Orthorhombic W5MoN6 from first principles

The starting structure is that of WN (P-6m2), with 1/6 of the W replaced by Mo in one ordered arrangement.

Method
We optimised the atoms and lattice with plane-wave r2SCAN in VASP, keeping the symmetry. For comparison we relaxed it with PBEsol (VASP) and the machine-learned potential PET-OMAD-S.

Computing times, on virtual CPUs of a shared server
Method | k-points | One run
r2SCAN (VASP) | 11×11×11 | 3.9 min on 12 CPUs
PBEsol (VASP) | 11×11×11 | 3.6 min on 6 CPUs
rSCAN (VASP) | 11×11×11 | 7.3 min on 4 CPUs
PET-OMAD-S | n/a | under 1 s on 1 CPU
One run is the wall time to compute the 12-atom cell from scratch, at fixed geometry with those k-points, plus any analysis of its bands, orbitals and charges, which differs between methods.

The density of states is a broadened average over interpolated bands, and can be 20% or more from the value at the Fermi level itself. The k-mesh alone can make changes of about 3% in the density of states, so its trend here is hardly resolved.

Structure
The crystal is orthorhombic, Imm2 (No. 44), with a = 2.854 Å, b = 17.420 Å, c = 5.008 Å. Its sites are N 4d (0, 0.2496, 0.341), 4d (0, 0.4101, 0.339), 4d (0, 0.0919, 0.335); Mo 2b (1/2, 0, 0.436); W 4d (0, 0.1680, 0.007), 4d (0, 0.3332, 0.009), 2a (0, 0, 0.003).

Stability
At 0 K, PET-OMAD-S finds no imaginary vibration in a supercell of 48 atoms.

Properties
Method | Formation energy (eV/atom) | Volume per atom (Å³) | Bulk modulus (GPa) | Density of states within 0.4 eV of E_F (states/eV per atom)
r2SCAN | −0.226 | 10.38 | n/a | 0.38
PBEsol | −0.345 | 10.08 | n/a | 0.51
PET-OMAD-S | −0.339 | 10.07 | 354 | n/a

It has no band gap in r2SCAN, and the states at the Fermi level are mainly W d.